Relaxed structures: Ga2AlP2As

In Ga2AlP2As, every Al atom was replaced by In or Sb. Each began in the structure of Ga2AlP2As, and the atoms and the lattice relaxed within its symmetry.

Ga2InP2As (Imm2), relaxed in PBEsol:
{"group": "Imm2", "cell": {"a": 3.977, "b": 12.008, "c": 5.667}, "sites": [["As", "2b", 0, 0.5, 0.2207], ["Ga", "4d", 0, 0.3263, 0.9954], ["In", "2a", 0, 0, 0.0125], ["P", "4d", 0, 0.176, 0.263]]}

Ga2SbP2As (Imm2), relaxed in PBEsol:
{"group": "Imm2", "cell": {"a": 3.875, "b": 14.1, "c": 4.902}, "sites": [["As", "2b", 0, 0.5, 0.1984], ["Ga", "4d", 0, 0.3279, 0.0046], ["P", "4d", 0, 0.1819, 0.2331], ["Sb", "2a", 0, 0, 0.0763]]}

Ga2SbP2As (Imm2), held on the lattice of Ga2AlP2As, relaxed in PBEsol:
{"group": "Imm2", "cell": {"a": 3.903, "b": 11.709, "c": 5.518}, "sites": [["As", "2b", 0, 0.5, 0.2019], ["Ga", "4d", 0, 0.3272, 0.979], ["P", "4d", 0, 0.1942, 0.2741], ["Sb", "2a", 0, 0, 0.0418]]}
